Computed properties of Sn5S4Se (I4/mmm)

Sn5S4Se was built from Pb5S4Se (I4/mmm; itself made from PbS by substitution) by replacing Pb by Sn.

How was it computed?
We optimised the atoms and lattice with plane-wave LDA in VASP, keeping the symmetry. For comparison we relaxed it with the machine-learned potential PET-OMat-S and rSCAN (VASP).

Computing times, on virtual CPUs of a shared server
Method | k-points | Work | Runs | Total CPU time
LDA (VASP) | 6×6×6 or 7×7×7 | 5 cells of 10 atoms, relaxed | 53 | 2 h
rSCAN (VASP) | 6×6×6 or 7×7×7 | 5 cells of 10 atoms, relaxed | 34 | 5.1 h
HSE06 (VASP) | 3×3×3 or 4×4×4 | 2 cells of 10 atoms, fixed geometry | 3 | 6.2 h
PET-OMat-S | n/a | 5 cells of 10 atoms, relaxed, some with phonons and elastic constants | 116 | 0.7 min
This crystal was computed as one of a series. A total includes any relaxation, mostly from another method's geometry, and further runs for band edges, spin states, other properties or references, whose cells and meshes can differ.

A machine-learned potential finds that this structure, once disturbed, distorts and gains at least 9 meV per atom. The formation energy's elemental references include the S8 molecule.

Where are the atoms?
The crystal is tetragonal (I4/mmm). Its primitive cell in extended XYZ format, in Å:
10
Lattice="0 -4.0608 0 -4.0608 0 0 2.0304 -2.0304 -14.3473" pbc="T T T"
S 0 -4.061 -2.894
S -2.03 -2.03 -5.758
S 0 -4.061 -8.589
S -2.03 -2.03 -11.453
Se -2.03 -2.03 0
Sn 0 -4.061 -11.406
Sn 0 0 0
Sn -2.03 -2.03 -2.941
Sn 0 -4.061 -5.738
Sn -2.03 -2.03 -8.609

What does the calculation predict?
Method | Formation energy (eV/atom) | Volume per atom (Å³)
LDA | −0.499 | 23.66
PET-OMat-S | −0.422 | 25.56
rSCAN | n/a | 24.98

What is known of its stability?
At 0 K, PET-OMat-S finds it unstable, with imaginary vibration at the zone centre (down to 57i cm⁻¹).